Relaxed structures: CuCr4AlTe8

A uniaxial stress strained CuCr4AlTe8 along [110]. Positive strain is tensile. Indices refer to the conventional cell of the ordered crystal (I-4m2). On the cubic axes of the simpler crystal in which Al and Cu aren't told apart, [110] is of the type <100>. The atoms and the rest of the lattice relaxed, so that the only stress is the imposed one.

CuCr4AlTe8 (F-43m), -2.4% uniaxial strain along [110], spin-polarized, relaxed in PBE:
{"group": "I-4m2", "cell": {"a": 8.107, "c": 11.103}, "sites": [["Al", "2b", 0, 0, 0.5], ["Cr", "8i", 0, 0.2427, 0.1219], ["Cu", "2d", 0, 0.5, 0.75], ["Te", "8i", 0, 0.2303, 0.8792], ["Te", "8i", 0, 0.2741, 0.3685]]}

CuCr4AlTe8 (F-43m), -1.2% uniaxial strain along [110], spin-polarized, relaxed in PBE:
{"group": "I-4m2", "cell": {"a": 8.075, "c": 11.239}, "sites": [["Al", "2b", 0, 0, 0.5], ["Cr", "8i", 0, 0.2428, 0.1217], ["Cu", "2d", 0, 0.5, 0.75], ["Te", "8i", 0, 0.2321, 0.8812], ["Te", "8i", 0, 0.2723, 0.3666]]}

CuCr4AlTe8 (F-43m), +1.2% uniaxial strain along [110], spin-polarized, relaxed in PBE:
{"group": "I-4m2", "cell": {"a": 8.013, "c": 11.512}, "sites": [["Al", "2b", 0, 0, 0.5], ["Cr", "8i", 0, 0.2431, 0.1212], ["Cu", "2d", 0, 0.5, 0.75], ["Te", "8i", 0, 0.2353, 0.8849], ["Te", "8i", 0, 0.2688, 0.3631]]}

CuCr4AlTe8 (F-43m), +2.4% uniaxial strain along [110], spin-polarized, relaxed in PBE:
{"group": "I-4m2", "cell": {"a": 7.984, "c": 11.649}, "sites": [["Al", "2b", 0, 0, 0.5], ["Cr", "8i", 0, 0.2432, 0.1211], ["Cu", "2d", 0, 0.5, 0.75], ["Te", "8i", 0, 0.2368, 0.8866], ["Te", "8i", 0, 0.2672, 0.3615]]}

CuCr4AlTe8 (F-43m), +2.4% uniaxial strain along [110], other dimensions held, spin-polarized, relaxed in PBE:
{"group": "I-4m2", "cell": {"a": 8.044, "c": 11.649}, "sites": [["Al", "2b", 0, 0, 0.5], ["Cr", "8i", 0, 0.2429, 0.879], ["Cu", "2c", 0, 0.5, 0.25], ["Te", "8i", 0, 0.2353, 0.1139], ["Te", "8i", 0, 0.2682, 0.6377]]}
